Relaxed structures: KScPBr

In KScPBr, every K atom was replaced by Na, Rb, Ag or Cs. Each began in the structure of KScPBr, and the atoms and the lattice relaxed within its symmetry.

KScPBr (R3m), relaxed in r2SCAN (VASP):
{"group": "R3m", "cell": {"a": 4.015, "c": 22.954}, "sites": [["Br", "3a", 0, 0, 0.737], ["K", "3a", 0, 0, 0.5074], ["P", "3a", 0, 0, 0.2705], ["Sc", "3a", 0, 0, 0.9851]]}

NaScPBr (R3m), relaxed in r2SCAN (VASP):
{"group": "R3m", "cell": {"a": 3.935, "c": 20.881}, "sites": [["Br", "3a", 0, 0, 0.2562], ["Na", "3a", 0, 0, 0.4893], ["P", "3a", 0, 0, 0.7382], ["Sc", "3a", 0, 0, 0.0163]]}

RbScPBr (R3m), relaxed in r2SCAN (VASP):
{"group": "R3m", "cell": {"a": 4.04, "c": 23.98}, "sites": [["Br", "3a", 0, 0, 0.2664], ["P", "3a", 0, 0, 0.7264], ["Rb", "3a", 0, 0, 0.4928], ["Sc", "3a", 0, 0, 0.0144]]}

AgScPBr (R3m), relaxed in r2SCAN (VASP):
{"group": "R3m", "cell": {"a": 3.984, "c": 19.962}, "sites": [["Ag", "3a", 0, 0, 0.4625], ["Br", "3a", 0, 0, 0.2662], ["P", "3a", 0, 0, 0.7496], ["Sc", "3a", 0, 0, 0.0217]]}

CsScPBr (R3m), relaxed in r2SCAN (VASP):
{"group": "R3m", "cell": {"a": 4.052, "c": 25.252}, "sites": [["Br", "3a", 0, 0, 0.2707], ["Cs", "3a", 0, 0, 0.4921], ["P", "3a", 0, 0, 0.7236], ["Sc", "3a", 0, 0, 0.0135]]}

AgScPBr (R3m), held on the lattice of KScPBr, relaxed in PBE (VASP):
{"group": "R3m", "cell": {"a": 4.03, "c": 23.165}, "sites": [["Ag", "3a", 0, 0, 0.553], ["Br", "3a", 0, 0, 0.7167], ["P", "3a", 0, 0, 0.2549], ["Sc", "3a", 0, 0, 0.9754]]}

AgScPBr (R3m), held on the lattice of KScPBr, relaxed in r2SCAN (VASP):
{"group": "R3m", "cell": {"a": 4.015, "c": 22.954}, "sites": [["Ag", "3a", 0, 0, 0.4485], ["Br", "3a", 0, 0, 0.2819], ["P", "3a", 0, 0, 0.7454], ["Sc", "3a", 0, 0, 0.0241]]}
